Relaxed structures: Zr2Pd3Te10

One point defect at a time was put into Zr2Pd3Te10: Zr vacancy; Pd vacancy (site 1 of 2); Pd-on-Te antisite (site 1 of 5). The perfect cell has 30 atoms. Its lattice was held, and the atoms relaxed.

A neutral Zr vacancy in Zr2Pd3Te10 (P-1), 30-atom cell, relaxed in rVV10:
29
Lattice="-0.0001 -8.1201 0.0001 -3.7776 -0.0002 8.2148 -9.5355 2.03 -7.4989" pbc="T T T"
Te -10.654 -0.037 -4.766
Te -6 -4.127 -3.901
Te -5.911 0.001 -3.861
Pd -3.912 -4.021 -2.166
Pd -3.84 0.004 -2.109
Te -9.373 -6.152 -1.768
Te -9.495 -2.111 -1.823
Te -5.524 -1.98 -1.039
Te -5.274 -6.049 -0.867
Te -1.539 -0.004 -0.576
Te -1.686 -4.131 -0.499
Zr -10.265 -4.114 0.225
Zr -10.231 -0.061 0.238
Zr -3.203 -2.006 0.587
Te -7.605 -4.123 1.09
Te -7.588 -0.022 1.195
Te -11.6 -6.159 1.815
Te -11.638 -2.083 1.8
Te -4.104 0.378 2.305
Te -1.68 -6.139 2.433
Pd -8.923 -2.083 2.633
Pd -8.84 -6.116 2.676
Te -4.522 -3.717 2.669
Pd -2.288 -4.058 4.187
Te -6.675 -2.055 4.333
Pd -2.149 -0.065 4.257
Te -6.689 -6.087 4.523
Te -3.104 -6.128 5.76
Te -3.173 -2.02 5.888

A neutral Pd vacancy (site 1 of 2) in Zr2Pd3Te10 (P-1), 30-atom cell, relaxed in rVV10:
29
Lattice="-0.0001 -8.1201 0.0001 -3.7776 -0.0002 8.2148 -9.5355 2.03 -7.4989" pbc="T T T"
Te -10.6 -4.073 -4.872
Te -10.588 0.01 -4.867
Te -6.134 -4.061 -4.012
Te -5.275 -0.007 -3.457
Pd -4.123 -4.063 -2.102
Te -9.328 -6.083 -1.735
Te -9.344 -2.041 -1.747
Te -5.735 -6.055 -0.856
Te -5.734 -2.078 -0.861
Te -1.817 -0.003 -0.885
Te -1.622 -4.062 -0.713
Zr -10.256 -0.001 0.239
Zr -10.245 -4.057 0.259
Zr -3.228 -6.075 0.566
Zr -3.225 -2.049 0.573
Te -7.531 -4.044 1.073
Te -7.635 0.012 1.214
Te -11.665 -6.115 1.771
Te -11.646 -2.002 1.809
Te -4.294 -4.062 2.525
Te -4.232 0.001 2.501
Pd -8.976 -6.048 2.591
Pd -8.95 -2.062 2.604
Pd -2.047 -4.062 4.158
Pd -2.035 0 4.176
Te -6.907 -6.018 4.408
Te -6.883 -2.104 4.423
Te -2.951 -6.093 5.747
Te -2.975 -2.028 5.73

A neutral Pd-on-Te antisite (site 1 of 5) in Zr2Pd3Te10 (P-1), 30-atom cell, relaxed in rVV10:
30
Lattice="-0.0001 -8.1201 0.0001 -3.7776 -0.0002 8.2148 -9.5355 2.03 -7.4989" pbc="T T T"
Te -10.595 0.042 -4.869
Te -6.021 -0.085 -3.948
Te -6.248 -4.596 -3.422
Pd -4.062 -0.112 -2.094
Pd -4.015 -4.101 -2.038
Te -9.265 -6.058 -1.758
Te -9.247 -2.036 -1.791
Pd -5.861 -6.068 -0.963
Te -5.642 -2.103 -0.886
Te -1.641 -4.071 -0.656
Te -1.696 0.092 -0.674
Zr -10.215 -4.009 0.24
Zr -10.024 -0.015 0.254
Zr -3.55 -6.013 0.463
Zr -3.224 -1.995 0.543
Te -7.204 0.519 0.837
Te -7.623 -4.031 1.325
Te -11.569 -6.119 1.692
Te -11.64 -2.01 1.697
Te -1.267 -6.062 2.508
Te -4.299 0.018 2.52
Te -4.262 -3.995 2.555
Pd -8.897 -6.124 2.698
Pd -9.089 -2.142 2.672
Pd -2.034 -8.083 4.155
Pd -2.016 -4.023 4.169
Te -6.942 -2.096 4.312
Te -6.926 -6.15 4.632
Te -2.938 -6.064 5.726
Te -2.805 -1.986 5.819
